Relaxed structures: Nb2Tl5S4Cl9

In Nb2Tl5S4Cl9, one Tl atom in 10 (6-fold site) was replaced by Sn or Pb. All runs used one cell of 40 atoms, in which the atoms and the lattice relaxed.

Nb2Tl5S4Cl9 (Immm), relaxed in r2SCAN+rVV10 (our DFT code):
{"group": "Immm", "cell": {"a": 6.939, "b": 9.413, "c": 15.685}, "sites": [["Cl", "2b", 0, 0.5, 0.5], ["Cl", "8l", 0, 0.2343, 0.1379], ["Cl", "8m", 0.2475, 0.5, 0.2109], ["Nb", "4j", 0, 0.5, 0.0921], ["S", "8n", 0.2442, 0.1068, 0.5], ["Tl", "2a", 0, 0, 0], ["Tl", "8l", 0, 0.2834, 0.3343]]}

Nb2Tl5S4Cl9 (started in Immm), relaxed in HSE06 (our DFT code):
{"group": "C2/m", "cell": {"a": 12.136, "b": 15.806, "c": 7.171, "beta": 126.2}, "sites": [["Cl", "2c", 0, 0, 0.5], ["Cl", "8j", 0.0001, 0.2917, 0.2605], ["Cl", "8j", 0.2435, 0.1345, 0.2434], ["Nb", "4h", 0, 0.4093, 0.5], ["S", "4i", 0.1019, 0.5, 0.8481], ["S", "4i", 0.1022, 0.5, 0.3561], ["Tl", "2a", 0, 0, 0], ["Tl", "8j", 0.2188, 0.1684, 0.7189]]}

Nb2Tl5S4Cl9 (started in Immm), relaxed in optB88-vdW (CP2K):
{"group": "C2/m", "cell": {"a": 11.861, "b": 15.843, "c": 6.996, "beta": 126.13}, "sites": [["Cl", "2c", 0, 0, 0.5], ["Cl", "8j", 0.0001, 0.2901, 0.2533], ["Cl", "8j", 0.2364, 0.137, 0.2364], ["Nb", "4h", 0, 0.4079, 0.5], ["S", "4i", 0.1061, 0.5, 0.861], ["S", "4i", 0.1062, 0.5, 0.3513], ["Tl", "2a", 0, 0, 0], ["Tl", "8j", 0.2168, 0.165, 0.7171]]}

Sn substituting for Tl (6-fold site) in Nb2Tl5S4Cl9 (Immm), 1 in 10, relaxed in r2SCAN (our DFT code):
{"group": "C2/m", "cell": {"a": 11.567, "b": 16.128, "c": 11.546, "beta": 104.04}, "sites": [["Cl", "4i", 0.2025, 0, 0.1979], ["Cl", "8j", 0.1103, 0.131, 0.8915], ["Cl", "8j", 0.1159, 0.3585, 0.387], ["Cl", "8j", 0.1243, 0.2056, 0.632], ["Cl", "8j", 0.1323, 0.2929, 0.1264], ["Nb", "8j", 0.249, 0.4106, 0.251], ["S", "4i", 0.0664, 0.5, 0.1863], ["S", "4i", 0.0711, 0, 0.6784], ["S", "4i", 0.1766, 0.5, 0.0705], ["S", "4i", 0.1841, 0, 0.5675], ["Sn", "2a", 0, 0, 0], ["Tl", "2d", 0, 0.5, 0.5], ["Tl", "8j", 0.1388, 0.3332, 0.8617], ["Tl", "8j", 0.1404, 0.1675, 0.3605]]}

Sn substituting for Tl (6-fold site) in Nb2Tl5S4Cl9 (Immm), 1 in 10, relaxed in PBEsol (our DFT code):
{"group": "C2/m", "cell": {"a": 11.378, "b": 15.859, "c": 11.326, "beta": 104.03}, "sites": [["Cl", "4i", 0.2057, 0, 0.2001], ["Cl", "8j", 0.1108, 0.1323, 0.8926], ["Cl", "8j", 0.1172, 0.3581, 0.3881], ["Cl", "8j", 0.1231, 0.2073, 0.6319], ["Cl", "8j", 0.1323, 0.291, 0.1264], ["Nb", "8j", 0.25, 0.0905, 0.7496], ["S", "4i", 0.0652, 0.5, 0.1861], ["S", "4i", 0.0675, 0, 0.6795], ["S", "4i", 0.1764, 0.5, 0.0672], ["S", "4i", 0.1822, 0, 0.5654], ["Sn", "2a", 0, 0, 0], ["Tl", "2d", 0, 0.5, 0.5], ["Tl", "8j", 0.1375, 0.3351, 0.861], ["Tl", "8j", 0.1418, 0.1656, 0.3616]]}

Sn substituting for Tl (6-fold site) in Nb2Tl5S4Cl9 (Immm), 1 in 10, relaxed in r2SCAN+rVV10 (our DFT code):
{"group": "C2/m", "cell": {"a": 11.35, "b": 16.054, "c": 11.318, "beta": 103.94}, "sites": [["Cl", "4i", 0.2067, 0, 0.2022], ["Cl", "8j", 0.1088, 0.1326, 0.8931], ["Cl", "8j", 0.1139, 0.3569, 0.3891], ["Cl", "8j", 0.1226, 0.2059, 0.6299], ["Cl", "8j", 0.1305, 0.2922, 0.1249], ["Nb", "8j", 0.2487, 0.4103, 0.2513], ["S", "4i", 0.0627, 0.5, 0.1856], ["S", "4i", 0.068, 0, 0.6772], ["S", "4i", 0.1752, 0.5, 0.0673], ["S", "4i", 0.1835, 0, 0.5636], ["Sn", "2a", 0, 0, 0], ["Tl", "2d", 0, 0.5, 0.5], ["Tl", "8j", 0.1388, 0.3345, 0.8583], ["Tl", "8j", 0.144, 0.1658, 0.3592]]}

Sn substituting for Tl (6-fold site) in Nb2Tl5S4Cl9 (Immm), 1 in 10, relaxed in HSE06 (our DFT code):
{"group": "C2/m", "cell": {"a": 11.764, "b": 16.132, "c": 11.786, "beta": 103.91}, "sites": [["Cl", "4i", 0.198, 0, 0.1923], ["Cl", "8j", 0.1116, 0.1287, 0.8881], ["Cl", "8j", 0.1185, 0.3602, 0.3827], ["Cl", "8j", 0.1265, 0.2046, 0.6349], ["Cl", "8j", 0.1357, 0.2943, 0.1284], ["Nb", "8j", 0.2497, 0.4113, 0.2507], ["S", "4i", 0.0717, 0.5, 0.1872], ["S", "4i", 0.0749, 0, 0.6801], ["S", "4i", 0.1794, 0.5, 0.0753], ["S", "4i", 0.186, 0, 0.5725], ["Sn", "2a", 0, 0, 0], ["Tl", "2d", 0, 0.5, 0.5], ["Tl", "8j", 0.1376, 0.1685, 0.3621], ["Tl", "8j", 0.1381, 0.332, 0.8645]]}

Sn substituting for Tl (6-fold site) in Nb2Tl5S4Cl9 (Immm), 1 in 10, relaxed in optB88-vdW (CP2K):
{"group": "C2/m", "cell": {"a": 11.561, "b": 16.153, "c": 11.525, "beta": 104.93}, "sites": [["Cl", "4i", 0.211, 0, 0.2071], ["Cl", "8j", 0.1101, 0.1326, 0.8916], ["Cl", "8j", 0.1164, 0.3587, 0.3872], ["Cl", "8j", 0.1231, 0.2062, 0.6305], ["Cl", "8j", 0.1315, 0.2923, 0.1256], ["Nb", "8j", 0.2496, 0.4101, 0.2507], ["S", "4i", 0.065, 0.5, 0.1842], ["S", "4i", 0.0679, 0, 0.678], ["S", "4i", 0.1764, 0.5, 0.0675], ["S", "4i", 0.1815, 0, 0.5653], ["Sn", "2a", 0, 0, 0], ["Tl", "2d", 0, 0.5, 0.5], ["Tl", "8j", 0.1379, 0.335, 0.8585], ["Tl", "8j", 0.1434, 0.1649, 0.3599]]}

Pb substituting for Tl (6-fold site) in Nb2Tl5S4Cl9 (Immm), 1 in 10, relaxed in r2SCAN (our DFT code):
{"group": "C2/m", "cell": {"a": 11.608, "b": 16.107, "c": 11.585, "beta": 104.43}, "sites": [["Cl", "4i", 0.2069, 0, 0.203], ["Cl", "8j", 0.1117, 0.1321, 0.8904], ["Cl", "8j", 0.1162, 0.359, 0.3866], ["Cl", "8j", 0.1249, 0.2061, 0.6315], ["Cl", "8j", 0.1315, 0.2926, 0.1268], ["Nb", "8j", 0.2487, 0.4105, 0.2511], ["Pb", "2a", 0, 0, 0], ["S", "4i", 0.0665, 0.5, 0.1854], ["S", "4i", 0.0715, 0, 0.6784], ["S", "4i", 0.1764, 0.5, 0.0707], ["S", "4i", 0.1834, 0, 0.5677], ["Tl", "2d", 0, 0.5, 0.5], ["Tl", "8j", 0.1384, 0.3334, 0.8618], ["Tl", "8j", 0.14, 0.1676, 0.3608]]}

Pb substituting for Tl (6-fold site) in Nb2Tl5S4Cl9 (Immm), 1 in 10, relaxed in PBEsol (our DFT code):
{"group": "C2/m", "cell": {"a": 11.422, "b": 15.834, "c": 11.372, "beta": 104.48}, "sites": [["Cl", "4i", 0.2098, 0, 0.2052], ["Cl", "8j", 0.1122, 0.1333, 0.8908], ["Cl", "8j", 0.1171, 0.3587, 0.3874], ["Cl", "8j", 0.1241, 0.2079, 0.6313], ["Cl", "8j", 0.1315, 0.2908, 0.1267], ["Nb", "8j", 0.2495, 0.4093, 0.2507], ["Pb", "2a", 0, 0, 0], ["S", "4i", 0.0652, 0.5, 0.1851], ["S", "4i", 0.0682, 0, 0.679], ["S", "4i", 0.1763, 0.5, 0.0676], ["S", "4i", 0.1818, 0, 0.5656], ["Tl", "2d", 0, 0.5, 0.5], ["Tl", "8j", 0.1375, 0.3353, 0.8613], ["Tl", "8j", 0.1408, 0.166, 0.3618]]}

Pb substituting for Tl (6-fold site) in Nb2Tl5S4Cl9 (Immm), 1 in 10, relaxed in r2SCAN+rVV10 (our DFT code):
{"group": "C2/m", "cell": {"a": 11.398, "b": 16.025, "c": 11.36, "beta": 104.36}, "sites": [["Cl", "4i", 0.2107, 0, 0.2073], ["Cl", "8j", 0.1102, 0.1337, 0.8916], ["Cl", "8j", 0.1141, 0.3575, 0.3887], ["Cl", "8j", 0.1233, 0.2065, 0.6292], ["Cl", "8j", 0.1299, 0.2918, 0.1253], ["Nb", "8j", 0.2484, 0.4101, 0.2515], ["Pb", "2a", 0, 0, 0], ["S", "4i", 0.063, 0.5, 0.1847], ["S", "4i", 0.0685, 0, 0.6768], ["S", "4i", 0.1752, 0.5, 0.0676], ["S", "4i", 0.1828, 0, 0.5638], ["Tl", "2d", 0, 0.5, 0.5], ["Tl", "8j", 0.1387, 0.3344, 0.8584], ["Tl", "8j", 0.1433, 0.166, 0.3599]]}

Pb substituting for Tl (6-fold site) in Nb2Tl5S4Cl9 (Immm), 1 in 10, relaxed in HSE06 (our DFT code):
{"group": "C2/m", "cell": {"a": 11.792, "b": 16.119, "c": 11.824, "beta": 104.23}, "sites": [["Cl", "4i", 0.2027, 0, 0.197], ["Cl", "8j", 0.1125, 0.1297, 0.8866], ["Cl", "8j", 0.1179, 0.3607, 0.382], ["Cl", "8j", 0.1273, 0.2049, 0.6342], ["Cl", "8j", 0.135, 0.2941, 0.1286], ["Nb", "8j", 0.2492, 0.4112, 0.2508], ["Pb", "2a", 0, 0, 0], ["S", "4i", 0.0716, 0.5, 0.1863], ["S", "4i", 0.0754, 0, 0.6797], ["S", "4i", 0.1794, 0.5, 0.0755], ["S", "4i", 0.186, 0, 0.5726], ["Tl", "2d", 0, 0.5, 0.5], ["Tl", "8j", 0.1373, 0.1687, 0.3623], ["Tl", "8j", 0.1376, 0.3323, 0.8642]]}

Pb substituting for Tl (6-fold site) in Nb2Tl5S4Cl9 (Immm), 1 in 10, relaxed in optB88-vdW (CP2K):
{"group": "C2/m", "cell": {"a": 11.593, "b": 16.138, "c": 11.557, "beta": 105.26}, "sites": [["Cl", "4i", 0.2139, 0, 0.211], ["Cl", "8j", 0.1113, 0.1333, 0.8904], ["Cl", "8j", 0.1163, 0.3591, 0.3869], ["Cl", "8j", 0.1237, 0.2065, 0.63], ["Cl", "8j", 0.1308, 0.2921, 0.1258], ["Nb", "8j", 0.2491, 0.41, 0.251], ["Pb", "2a", 0, 0, 0], ["S", "4i", 0.0649, 0.5, 0.1836], ["S", "4i", 0.0684, 0, 0.6776], ["S", "4i", 0.1761, 0.5, 0.0679], ["S", "4i", 0.1812, 0, 0.5654], ["Tl", "2d", 0, 0.5, 0.5], ["Tl", "8j", 0.138, 0.335, 0.8585], ["Tl", "8j", 0.143, 0.1651, 0.3601]]}
